Trigonal Ca2Si3C from first principles

Ca2Si3C was modelled from Ba2Si3C (R32; itself made from BaSi2 by substitution) by replacing Ba by Ca.

PBE: plane-wave DFT (VASP), gave the structure

Computing times, on virtual CPUs of a shared server
Method | k-points | One run
PBE (VASP) | 4×4×4 | not given
rSCAN (GPAW) | 4×4×4 | 6 min on 2 CPUs
One run is the wall time to compute the 12-atom cell from scratch, at fixed geometry with those k-points, plus any analysis of its bands, orbitals and charges, which differs between methods.

The formation energy's elemental references include diamond-cubic C.

Formation energy (eV/atom): PBE gives −0.110
Volume per atom (Å³): PBE gives 17.93

It has no band gap in PBE. The machine-learned potential PET-OMAD-S has no result, as it relaxes the parent to another structure.

data_Ca2Si3C
_symmetry_space_group_name_H-M 'R32'
_symmetry_Int_Tables_number 155
_cell_length_a 8.36
_cell_length_b 8.36
_cell_length_c 10.665
_cell_angle_alpha 90
_cell_angle_beta 90
_cell_angle_gamma 120
loop_
_atom_site_label
_atom_site_fract_x
_atom_site_fract_y
_atom_site_fract_z
C1 0 0 0.2881
Si1 0.2568 0.0559 0.2681
Ca1 0 0.7612 0.5
Ca2 0 0 0